Relaxed structures: NiSi

Biaxial strain was applied to NiSi in the (001) plane. Positive strain is tensile. The atoms and the rest of the lattice relaxed, so that the only stress is the imposed one.

NiSi (Pnma), +0.5% biaxial strain in the (001) plane, relaxed in PBEsol (VASP):
{"group": "Pnma", "cell": {"a": 5.107, "b": 3.392, "c": 5.477}, "sites": [["Ni", "4c", 0.0098, 0.25, 0.8131], ["Si", "4c", 0.1787, 0.25, 0.4108]]}

NiSi (Pnma), +1% biaxial strain in the (001) plane, relaxed in PBEsol (VASP):
{"group": "Pnma", "cell": {"a": 5.132, "b": 3.409, "c": 5.447}, "sites": [["Ni", "4c", 0.0098, 0.25, 0.8135], ["Si", "4c", 0.1787, 0.25, 0.4097]]}

NiSi (Pnma), +1.5% biaxial strain in the (001) plane, relaxed in PBEsol (VASP):
{"group": "Pnma", "cell": {"a": 5.158, "b": 3.426, "c": 5.417}, "sites": [["Ni", "4c", 0.0098, 0.25, 0.8139], ["Si", "4c", 0.1786, 0.25, 0.4086]]}

NiSi (Pnma), +1.5% biaxial strain in the (001) plane, other dimensions held, relaxed in PBEsol (VASP):
{"group": "Pnma", "cell": {"a": 5.158, "b": 3.426, "c": 5.506}, "sites": [["Ni", "4c", 0.0089, 0.25, 0.8122], ["Si", "4c", 0.1798, 0.25, 0.4108]]}
